Relaxed structures: TiSe

In TiSe, every Ti atom was replaced by Co, Zr or Sn. Each began in the structure of TiSe, and the atoms and the lattice relaxed within its symmetry.

TiSe (P63/mmc), relaxed in revPBE (GPAW):
{"group": "P6_3/mmc", "cell": {"a": 3.439, "c": 6.851}, "sites": [["Se", "2d", "1/3", "2/3", 0.75], ["Ti", "2a", 0, 0, 0]]}

CoSe (P63/mmc), spin-polarized, relaxed in PBE (VASP):
{"group": "P6_3/mmc", "cell": {"a": 3.606, "c": 5.201}, "sites": [["Co", "2a", 0, 0, 0], ["Se", "2d", "1/3", "2/3", 0.75]]}

CoSe (P63/mmc), spin-polarized, relaxed in revPBE (GPAW):
{"group": "P6_3/mmc", "cell": {"a": 3.63, "c": 5.25}, "sites": [["Co", "2a", 0, 0, 0], ["Se", "2d", "1/3", "2/3", 0.75]]}

CoSe (P63/mmc), spin-polarized, relaxed in LDA (CP2K):
{"group": "P6_3/mmc", "cell": {"a": 3.537, "c": 5.066}, "sites": [["Co", "2a", 0, 0, 0], ["Se", "2d", "1/3", "2/3", 0.75]]}

ZrSe (P63/mmc), relaxed in PBE (VASP):
{"group": "P6_3/mmc", "cell": {"a": 3.525, "c": 7.459}, "sites": [["Se", "2d", "1/3", "2/3", 0.75], ["Zr", "2a", 0, 0, 0]]}

ZrSe (P63/mmc), relaxed in revPBE (GPAW):
{"group": "P6_3/mmc", "cell": {"a": 3.537, "c": 7.475}, "sites": [["Se", "2d", "1/3", "2/3", 0.75], ["Zr", "2a", 0, 0, 0]]}

ZrSe (P63/mmc), relaxed in LDA (CP2K):
{"group": "P6_3/mmc", "cell": {"a": 3.461, "c": 7.297}, "sites": [["Se", "2d", "1/3", "2/3", 0.75], ["Zr", "2a", 0, 0, 0]]}

SnSe (P63/mmc), unstable to distortion according to a learned potential, relaxed in PBE (VASP):
{"group": "P6_3/mmc", "cell": {"a": 4.176, "c": 7.5}, "sites": [["Se", "2d", "1/3", "2/3", 0.75], ["Sn", "2a", 0, 0, 0]]}

SnSe (P63/mmc), unstable to distortion according to a learned potential, relaxed in revPBE (GPAW):
{"group": "P6_3/mmc", "cell": {"a": 4.219, "c": 7.516}, "sites": [["Se", "2d", "1/3", "2/3", 0.75], ["Sn", "2a", 0, 0, 0]]}

SnSe (P63/mmc), unstable to distortion according to a learned potential, relaxed in LDA (CP2K):
{"group": "P6_3/mmc", "cell": {"a": 4.016, "c": 7.438}, "sites": [["Se", "2d", "1/3", "2/3", 0.75], ["Sn", "2a", 0, 0, 0]]}

CoSe (P63/mmc), held on the lattice of TiSe, spin-polarized, relaxed in PBE (VASP):
{"group": "P6_3/mmc", "cell": {"a": 3.418, "c": 6.82}, "sites": [["Co", "2a", 0, 0, 0], ["Se", "2d", "1/3", "2/3", 0.75]]}

CoSe (P63/mmc), held on the lattice of TiSe, spin-polarized, relaxed in revPBE (GPAW) (doubtful):
{"group": "P6_3/mmc", "cell": {"a": 3.439, "c": 6.851}, "sites": [["Co", "2a", 0, 0, 0], ["Se", "2d", "1/3", "2/3", 0.75]]}
